Computed properties of MgZnSiO4 (Imma)

The starting structure is that of CdIn2O4 (Fd-3m), with In replaced by equal parts of Zn and Si and Cd replaced by Mg in one ordered arrangement.

How was it computed?
The geometry is from PBEsol (VASP, 520 eV cutoff) under symmetry constraints. Values from the machine-learned potential MACE-MPA-0 follow a separate relaxation.

Computing times, on virtual CPUs of a shared server
Method | k-points | One run
PBEsol (VASP) | 6×6×6 | 4.8 min on 2 CPUs
MACE-MPA-0 | n/a | under 1 s on 1 CPU
One run is the wall time to compute the 14-atom cell from scratch, at fixed geometry with those k-points, plus any analysis of its bands, orbitals and charges, which differs between methods.

Where are the atoms?
The crystal is orthorhombic (Imma). Its primitive cell in extended XYZ format, in Å:
14
Lattice="2.8145 -2.8794 4.2591 -2.8145 2.8794 4.2591 -2.8145 -2.8794 -4.2591" pbc="T T T"
O -1.407 -1.643 4.273
O -2.79 0 1.753
O 1.407 -1.643 4.245
O -0.025 0 1.753
O -4.222 -1.237 0.014
O -2.79 -2.879 2.506
O -1.407 -1.237 -0.014
O -0.025 -2.879 2.506
Mg -1.407 -2.879 -1.197
Mg -1.407 0 5.457
Si 0 0 0
Si -2.814 0 0
Zn -1.407 1.44 2.13
Zn -1.407 -1.44 2.13

Mg has 4 O at 1.94 to 2.02 Å; Zn has 6 O at 2.03 to 2.15 Å; Si has 6 O at 1.75 to 1.87 Å.

What does the calculation predict?
Band gap (eV): PBEsol gives 2.74
Formation energy (eV/atom): PBEsol gives −2.383, MACE-MPA-0 gives −2.402
Volume per atom (Å³): PBEsol gives 9.86, MACE-MPA-0 gives 10.17
Bulk modulus (GPa): MACE-MPA-0 gives 161
Harmonic-mean electron mass (m_e): PBEsol gives 0.341

In PBEsol the gap is indirect; the valence edge is mainly O p.

What is known of its stability?
At 0 K, MACE-MPA-0 finds no imaginary vibration at the zone centre.